Relaxed structures: MoTe2

A second layer was laid on a sheet of MoTe2, in different stackings. The atoms and the in-plane lattice relaxed, and the threefold axis kept the layers from sliding.

A sheet of MoTe2, two layers, parallel, Te over Te, relaxed in rev-vdW-DF2 (Quantum ESPRESSO):
6
Lattice="3.5445 0 0 -1.7722 3.0696 0 0 0 23.8657" pbc="T T F"
Te 0 2.046 6.201
Mo 0 0 8.017
Te 0 2.046 9.835
Te 0 2.046 14.031
Mo 0 0 15.849
Te 0 2.046 17.665
